Relaxed structures: Pb3Sn2Se5

Films of Pb3Sn2Se5 were cut with (001), (010) or (100) faces. Each has the bulk's composition, and bare surfaces. Indices refer to the conventional cell of the ordered crystal (Immm). On the cubic axes of the simpler crystal in which Sn and Pb aren't told apart, (001) is of the type {110}, (010) is of the type {100} and (100) is of the type {110}. The in-plane lattice was held at the bulk's, and all atoms relaxed.

Pb3Sn2Se5 (Immm), relaxed in HSE06:
{"group": "Immm", "cell": {"a": 4.319, "b": 6.115, "c": 21.621}, "sites": [["Pb", "2a", 0, 0, 0], ["Pb", "4i", 0, 0, 0.3986], ["Se", "2d", 0, 0.5, 0], ["Se", "4j", 0, 0.5, 0.2031], ["Se", "4j", 0, 0.5, 0.3977], ["Sn", "4i", 0, 0, 0.2005]]}

Pb3Sn2Se5 (Immm), relaxed in PBEsol:
{"group": "Immm", "cell": {"a": 4.268, "b": 6.043, "c": 21.37}, "sites": [["Pb", "2a", 0, 0, 0], ["Pb", "4i", 0, 0, 0.3985], ["Se", "2d", 0, 0.5, 0], ["Se", "4j", 0, 0.5, 0.2032], ["Se", "4j", 0, 0.5, 0.3976], ["Sn", "4i", 0, 0, 0.2003]]}

Pb3Sn2Se5 (Immm), relaxed in r2SCAN:
{"group": "Immm", "cell": {"a": 4.323, "b": 6.12, "c": 21.638}, "sites": [["Pb", "2a", 0, 0, 0], ["Pb", "4i", 0, 0, 0.3985], ["Se", "2d", 0, 0.5, 0], ["Se", "4j", 0, 0.5, 0.2032], ["Se", "4j", 0, 0.5, 0.3976], ["Sn", "4i", 0, 0, 0.2005]]}

Pb3Sn2Se5 (Immm), relaxed in r2SCAN+rVV10:
{"group": "Immm", "cell": {"a": 4.296, "b": 6.084, "c": 21.514}, "sites": [["Pb", "2a", 0, 0, 0], ["Pb", "4i", 0, 0, 0.3985], ["Se", "2d", 0, 0.5, 0], ["Se", "4j", 0, 0.5, 0.2032], ["Se", "4j", 0, 0.5, 0.3976], ["Sn", "4i", 0, 0, 0.2004]]}

The (001) surface of Pb3Sn2Se5 (Immm), 10.7 Å film, relaxed in HSE06:
10
Lattice="6.1149 0 0 0 4.3195 0 0 0 21.6864" pbc="T T F"
Se 0 2.16 6.559
Sn 3.057 2.16 6.641
Pb 0 0 8.52
Se 3.057 0 8.501
Se 0 2.16 10.843
Pb 3.057 2.16 10.843
Pb 0 0 13.167
Se 3.057 0 13.186
Sn 3.057 2.16 15.045
Se 0 2.16 15.127

The (001) surface of Pb3Sn2Se5 (Immm), 10.7 Å film, relaxed in PBEsol:
10
Lattice="6.0434 0 0 0 4.2677 0 0 0 21.6864" pbc="T T F"
Se 0 2.134 6.616
Sn 3.022 2.134 6.675
Se 3.022 0 8.546
Pb 0 0 8.579
Se 0 2.134 10.843
Pb 3.022 2.134 10.843
Pb 0 0 13.108
Se 3.022 0 13.14
Sn 3.022 2.134 15.011
Se 0 2.134 15.07

The (001) surface of Pb3Sn2Se5 (Immm), 10.7 Å film, relaxed in r2SCAN:
10
Lattice="6.1203 0 0 0 4.3229 0 0 0 21.6864" pbc="T T F"
Se 0 2.161 6.559
Sn 3.06 2.161 6.631
Pb 0 0 8.522
Se 3.06 0 8.494
Se 0 2.161 10.843
Pb 3.06 2.161 10.843
Pb 0 0 13.165
Se 3.06 0 13.192
Se 0 2.161 15.128
Sn 3.06 2.161 15.055

The (001) surface of Pb3Sn2Se5 (Immm), 10.7 Å film, relaxed in r2SCAN+rVV10:
10
Lattice="6.0837 0 0 0 4.2985 0 0 0 21.6864" pbc="T T F"
Se 0 2.149 6.58
Sn 3.042 2.149 6.647
Pb 0 0 8.545
Se 3.042 0 8.518
Se 0 2.149 10.843
Pb 3.042 2.149 10.843
Pb 0 0 13.141
Se 3.042 0 13.169
Sn 3.042 2.149 15.039
Se 0 2.149 15.107

The (010) surface of Pb3Sn2Se5 (Immm), 9.1 Å film, relaxed in HSE06:
30
Lattice="21.6186 0 0 0 4.3195 0 0 0 19.0434" pbc="T T F"
Se 0 0 6.509
Se 8.599 0 6.524
Se 13.02 0 6.524
Se 4.393 0 6.592
Se 17.226 0 6.592
Pb 2.192 2.16 6.573
Sn 6.488 2.16 6.628
Pb 10.809 2.16 6.572
Sn 15.13 2.16 6.628
Pb 19.426 2.16 6.573
Pb 0 0 9.522
Sn 4.318 0 9.522
Pb 8.628 0 9.522
Pb 12.991 0 9.522
Sn 17.301 0 9.522
Se 2.201 2.16 9.522
Se 6.433 2.16 9.522
Se 10.809 2.16 9.522
Se 15.185 2.16 9.522
Se 19.417 2.16 9.522
Sn 6.488 2.16 12.415
Sn 15.13 2.16 12.415
Se 0 0 12.535
Se 4.393 0 12.451
Se 8.599 0 12.519
Se 13.02 0 12.519
Se 17.226 0 12.451
Pb 2.192 2.16 12.47
Pb 10.809 2.16 12.471
Pb 19.426 2.16 12.47

The (010) surface of Pb3Sn2Se5 (Immm), 9.1 Å film, relaxed in PBEsol:
30
Lattice="21.3701 0 0 0 4.2677 0 0 0 19.0434" pbc="T T F"
Se 0 0 6.533
Se 8.497 0 6.541
Se 12.873 0 6.541
Se 4.345 0 6.615
Se 17.025 0 6.615
Pb 2.168 2.134 6.59
Pb 10.685 2.134 6.595
Pb 19.202 2.134 6.59
Sn 6.415 2.134 6.65
Sn 14.955 2.134 6.65
Pb 0 0 9.522
Sn 4.265 0 9.522
Pb 8.525 0 9.522
Pb 12.845 0 9.522
Sn 17.105 0 9.522
Se 2.18 2.134 9.522
Se 6.354 2.134 9.522
Se 10.685 2.134 9.522
Se 15.016 2.134 9.522
Se 19.191 2.134 9.522
Se 4.345 0 12.428
Se 17.025 0 12.428
Sn 6.415 2.134 12.393
Pb 10.685 2.134 12.448
Sn 14.955 2.134 12.393
Se 0 0 12.51
Se 8.497 0 12.503
Se 12.873 0 12.503
Pb 2.168 2.134 12.453
Pb 19.202 2.134 12.453

The (010) surface of Pb3Sn2Se5 (Immm), 9.1 Å film, relaxed in r2SCAN:
30
Lattice="21.6384 0 0 0 4.3229 0 0 0 19.0434" pbc="T T F"
Se 0 0 6.509
Se 8.605 0 6.526
Se 13.033 0 6.526
Se 4.398 0 6.599
Se 17.24 0 6.599
Pb 2.195 2.161 6.567
Sn 6.494 2.161 6.621
Pb 10.819 2.161 6.567
Sn 15.145 2.161 6.621
Pb 19.444 2.161 6.567
Pb 0 0 9.522
Sn 4.321 0 9.522
Pb 8.635 0 9.522
Pb 13.004 0 9.522
Sn 17.317 0 9.522
Se 2.205 2.161 9.522
Se 6.437 2.161 9.522
Se 10.819 2.161 9.522
Se 15.201 2.161 9.522
Se 19.434 2.161 9.522
Se 4.398 0 12.445
Se 17.24 0 12.445
Sn 6.494 2.161 12.422
Sn 15.145 2.161 12.422
Se 0 0 12.534
Se 8.605 0 12.518
Se 13.033 0 12.518
Pb 2.195 2.161 12.477
Pb 10.819 2.161 12.476
Pb 19.444 2.161 12.477

The (010) surface of Pb3Sn2Se5 (Immm), 9.1 Å film, relaxed in r2SCAN+rVV10:
30
Lattice="21.504 0 0 0 4.2985 0 0 0 19.0434" pbc="T T F"
Se 0 0 6.523
Se 8.552 0 6.539
Se 12.952 0 6.539
Se 4.371 0 6.614
Se 17.133 0 6.614
Pb 2.181 2.149 6.574
Sn 6.454 2.149 6.627
Pb 10.752 2.149 6.577
Sn 15.05 2.149 6.627
Pb 19.323 2.149 6.574
Pb 0 0 9.522
Sn 4.293 0 9.522
Pb 8.58 0 9.522
Pb 12.924 0 9.522
Sn 17.211 0 9.522
Se 2.191 2.149 9.522
Se 6.396 2.149 9.522
Se 10.752 2.149 9.522
Se 15.108 2.149 9.522
Se 19.313 2.149 9.522
Se 4.371 0 12.429
Se 17.133 0 12.429
Sn 6.454 2.149 12.416
Sn 15.05 2.149 12.416
Se 0 0 12.52
Se 8.552 0 12.505
Se 12.952 0 12.505
Pb 2.181 2.149 12.47
Pb 10.752 2.149 12.467
Pb 19.323 2.149 12.47

The (100) surface of Pb3Sn2Se5 (Immm), 8.5 Å film, relaxed in HSE06:
40
Lattice="21.6186 0 0 0 6.1149 0 0 0 19.4019" pbc="T T F"
Pb 2.202 3.057 6.395
Pb 10.809 3.057 6.356
Pb 19.417 3.057 6.395
Sn 6.486 3.057 6.481
Sn 15.133 3.057 6.481
Se 2.222 0 6.582
Se 6.408 0 6.574
Se 10.809 0 6.594
Se 15.211 0 6.574
Se 19.396 0 6.582
Se 0 3.057 8.217
Se 4.373 3.057 8.226
Se 8.631 3.057 8.207
Se 12.988 3.057 8.207
Se 17.245 3.057 8.226
Sn 4.339 0 8.345
Sn 17.279 0 8.345
Pb 0 0 8.415
Pb 8.615 0 8.419
Pb 13.004 0 8.419
Pb 2.194 3.057 10.983
Pb 10.809 3.057 10.987
Pb 19.424 3.057 10.983
Sn 6.47 3.057 11.057
Sn 15.149 3.057 11.057
Se 2.179 0 11.195
Se 6.436 0 11.176
Se 10.809 0 11.185
Se 15.182 0 11.176
Se 19.44 0 11.195
Se 0 3.057 12.808
Se 4.401 3.057 12.828
Se 8.587 3.057 12.82
Se 13.032 3.057 12.82
Se 17.217 3.057 12.828
Sn 4.323 0 12.92
Sn 17.295 0 12.92
Pb 0 0 13.046
Pb 8.608 0 13.007
Pb 13.011 0 13.007

The (100) surface of Pb3Sn2Se5 (Immm), 8.5 Å film, relaxed in PBEsol:
40
Lattice="21.3701 0 0 0 6.0434 0 0 0 19.4019" pbc="T T F"
Pb 2.182 3.022 6.514
Pb 10.685 3.022 6.485
Pb 19.188 3.022 6.514
Se 2.2 0 6.636
Se 6.335 0 6.634
Se 10.685 0 6.617
Se 15.035 0 6.634
Se 19.17 0 6.636
Sn 6.413 3.022 6.608
Sn 14.957 3.022 6.608
Se 0 3.022 8.341
Sn 4.285 0 8.433
Sn 17.085 0 8.433
Se 4.325 3.022 8.38
Se 8.532 3.022 8.361
Se 12.838 3.022 8.361
Se 17.045 3.022 8.38
Pb 0 0 8.483
Pb 8.529 0 8.481
Pb 12.842 0 8.481
Pb 2.157 3.022 10.921
Pb 10.685 3.022 10.919
Pb 19.214 3.022 10.921
Se 2.153 0 11.041
Se 6.36 0 11.022
Se 15.01 0 11.022
Se 19.217 0 11.041
Sn 6.4 3.022 10.969
Sn 14.97 3.022 10.969
Se 10.685 0 11.061
Sn 4.272 0 12.794
Sn 17.099 0 12.794
Se 0 3.022 12.785
Se 4.35 3.022 12.768
Se 8.485 3.022 12.766
Se 12.885 3.022 12.766
Se 17.02 3.022 12.768
Pb 0 0 12.917
Pb 8.503 0 12.888
Pb 12.867 0 12.888

The (100) surface of Pb3Sn2Se5 (Immm), 8.5 Å film, relaxed in r2SCAN:
40
Lattice="21.6384 0 0 0 6.1203 0 0 0 19.4019" pbc="T T F"
Pb 10.819 3.06 6.34
Pb 2.197 3.06 6.382
Pb 19.441 3.06 6.382
Sn 6.494 3.06 6.468
Sn 15.145 3.06 6.468
Se 2.219 0 6.603
Se 6.414 0 6.59
Se 10.819 0 6.617
Se 15.224 0 6.59
Se 19.42 0 6.603
Se 0 3.06 8.218
Se 4.375 3.06 8.212
Se 8.64 3.06 8.197
Se 12.999 3.06 8.197
Se 17.263 3.06 8.212
Sn 4.342 0 8.358
Pb 8.621 0 8.447
Pb 13.017 0 8.447
Sn 17.297 0 8.358
Pb 0 0 8.451
Pb 2.198 3.06 10.955
Sn 6.477 3.06 11.044
Pb 10.819 3.06 10.951
Sn 15.161 3.06 11.044
Pb 19.441 3.06 10.955
Se 2.18 0 11.205
Se 6.444 0 11.19
Se 10.819 0 11.184
Se 15.194 0 11.19
Se 19.459 0 11.205
Se 0 3.06 12.784
Se 4.405 3.06 12.812
Se 8.6 3.06 12.798
Se 13.038 3.06 12.798
Se 17.233 3.06 12.812
Sn 4.325 0 12.934
Sn 17.313 0 12.934
Pb 8.622 0 13.02
Pb 13.017 0 13.02
Pb 0 0 13.062

The (100) surface of Pb3Sn2Se5 (Immm), 8.5 Å film, relaxed in r2SCAN+rVV10:
40
Lattice="21.504 0 0 0 6.0837 0 0 0 19.4019" pbc="T T F"
Pb 2.185 3.042 6.409
Pb 10.752 3.042 6.374
Pb 19.319 3.042 6.409
Sn 6.459 3.042 6.502
Sn 15.045 3.042 6.502
Se 2.206 0 6.643
Se 6.376 0 6.63
Se 15.128 0 6.63
Se 19.298 0 6.643
Se 10.752 0 6.653
Se 8.589 3.042 8.243
Se 12.915 3.042 8.243
Se 0 3.042 8.25
Se 4.349 3.042 8.251
Se 17.155 3.042 8.251
Sn 4.315 0 8.405
Sn 17.189 0 8.405
Pb 0 0 8.497
Pb 8.571 0 8.494
Pb 12.933 0 8.494
Pb 2.181 3.042 10.908
Pb 10.752 3.042 10.905
Pb 19.323 3.042 10.908
Sn 6.437 3.042 10.997
Sn 15.067 3.042 10.997
Se 2.163 0 11.159
Se 6.403 0 11.151
Se 10.752 0 11.152
Se 15.101 0 11.151
Se 19.341 0 11.159
Se 0 3.042 12.749
Se 4.376 3.042 12.772
Se 8.546 3.042 12.759
Se 12.958 3.042 12.759
Se 17.128 3.042 12.772
Sn 4.293 0 12.9
Sn 17.211 0 12.9
Pb 0 0 13.028
Pb 8.567 0 12.993
Pb 12.937 0 12.993
